Relaxed structures: Zr2TiN

Films of Zr2TiN with (010) faces were cut to different thicknesses. Each has the bulk's composition, and bare surfaces. Indices refer to the conventional cell of the ordered crystal (Immm). The in-plane lattice was held at the bulk's, and all atoms relaxed.

Zr2TiN (Immm), relaxed in r2SCAN+SOC:
{"group": "Immm", "cell": {"a": 3.326, "b": 4.082, "c": 9.973}, "sites": [["N", "2d", 0, 0.5, 0], ["Ti", "2a", 0, 0, 0], ["Zr", "4i", 0, 0, 0.3472]]}

The (010) surface of Zr2TiN (Immm), 4.1 Å film, relaxed in r2SCAN:
8
Lattice="9.9673 0 0 0 3.3265 0 0 0 15.0316" pbc="T T F"
N 0 0 6.261
Zr 1.505 1.663 6.547
Zr 8.462 1.663 6.547
Ti 4.984 1.663 6.673
Ti 0 0 8.358
Zr 3.479 0 8.485
Zr 6.488 0 8.485
N 4.984 1.663 8.771

The (010) surface of Zr2TiN (Immm), 4.1 Å film, relaxed in PBEsol:
8
Lattice="9.8678 0 0 0 3.2835 0 0 0 15.0316" pbc="T T F"
N 0 0 6.254
Zr 1.485 1.642 6.536
Zr 8.383 1.642 6.536
Ti 4.934 1.642 6.68
Ti 0 0 8.352
Zr 3.449 0 8.495
Zr 6.419 0 8.495
N 4.934 1.642 8.777

The (010) surface of Zr2TiN (Immm), 4.1 Å film, relaxed in r2SCAN+SOC:
8
Lattice="9.9727 0 0 0 3.3256 0 0 0 15.0316" pbc="T T F"
N 0 0 6.261
Zr 1.505 1.663 6.546
Zr 8.468 1.663 6.546
Ti 4.986 1.663 6.673
Ti 0 0 8.358
Zr 3.482 0 8.485
Zr 6.491 0 8.485
N 4.986 1.663 8.771

The (010) surface of Zr2TiN (Immm), 6.1 Å film, relaxed in r2SCAN:
12
Lattice="9.9673 0 0 0 3.3265 0 0 0 17.0631" pbc="T T F"
N 0 0 6.363
Zr 1.484 1.663 6.599
Ti 4.984 1.663 6.605
Zr 8.483 1.663 6.599
Ti 0 0 8.532
Zr 3.423 0 8.532
Zr 6.545 0 8.532
N 4.984 1.663 8.532
Zr 1.484 1.663 10.464
Ti 4.984 1.663 10.458
Zr 8.483 1.663 10.464
N 0 0 10.7

The (010) surface of Zr2TiN (Immm), 6.1 Å film, relaxed in PBEsol:
12
Lattice="9.8678 0 0 0 3.2835 0 0 0 17.0631" pbc="T T F"
N 0 0 6.376
Zr 1.474 1.642 6.608
Ti 4.934 1.642 6.613
Zr 8.394 1.642 6.608
Ti 0 0 8.532
Zr 3.388 0 8.532
Zr 6.48 0 8.532
N 4.934 1.642 8.532
Zr 1.474 1.642 10.455
Ti 4.934 1.642 10.45
Zr 8.394 1.642 10.455
N 0 0 10.687

The (010) surface of Zr2TiN (Immm), 6.1 Å film, relaxed in r2SCAN+SOC:
12
Lattice="9.9727 0 0 0 3.3256 0 0 0 17.0631" pbc="T T F"
N 0 0 6.363
Zr 1.484 1.663 6.599
Ti 4.986 1.663 6.605
Zr 8.488 1.663 6.599
Ti 0 0 8.532
Zr 3.425 0 8.532
Zr 6.548 0 8.532
N 4.986 1.663 8.532
Zr 1.484 1.663 10.464
Ti 4.986 1.663 10.459
Zr 8.488 1.663 10.464
N 0 0 10.7

The (010) surface of Zr2TiN (Immm), 8.1 Å film, relaxed in r2SCAN:
16
Lattice="9.9673 0 0 0 3.3265 0 0 0 19.0947" pbc="T T F"
N 0 0 6.322
Zr 1.484 1.663 6.566
Ti 4.984 1.663 6.629
Zr 8.483 1.663 6.566
Ti 0 0 8.5
Zr 3.441 0 8.52
Zr 6.526 0 8.52
N 4.984 1.663 8.576
N 0 0 10.518
Zr 1.543 1.663 10.574
Ti 4.984 1.663 10.595
Zr 8.425 1.663 10.574
Ti 0 0 12.466
Zr 3.5 0 12.529
Zr 6.468 0 12.529
N 4.984 1.663 12.773

The (010) surface of Zr2TiN (Immm), 8.1 Å film, relaxed in PBEsol:
16
Lattice="9.8678 0 0 0 3.2835 0 0 0 19.0947" pbc="T T F"
N 0 0 6.326
Zr 1.471 1.642 6.57
Ti 4.934 1.642 6.65
Zr 8.396 1.642 6.57
Ti 0 0 8.494
Zr 3.406 0 8.535
Zr 6.462 0 8.535
N 4.934 1.642 8.594
N 0 0 10.501
Zr 1.528 1.642 10.56
Ti 4.934 1.642 10.601
Zr 8.34 1.642 10.56
Ti 0 0 12.445
Zr 3.463 0 12.525
Zr 6.405 0 12.525
N 4.934 1.642 12.769

The (010) surface of Zr2TiN (Immm), 8.1 Å film, relaxed in r2SCAN+SOC:
16
Lattice="9.9727 0 0 0 3.3256 0 0 0 19.0947" pbc="T T F"
N 0 0 6.322
Zr 1.484 1.663 6.566
Ti 4.986 1.663 6.629
Zr 8.489 1.663 6.566
Ti 0 0 8.499
Zr 3.443 0 8.521
Zr 6.53 0 8.521
N 4.986 1.663 8.577
N 0 0 10.518
Zr 1.543 1.663 10.573
Ti 4.986 1.663 10.596
Zr 8.429 1.663 10.573
Ti 0 0 12.465
Zr 3.503 0 12.529
Zr 6.47 0 12.529
N 4.986 1.663 12.773
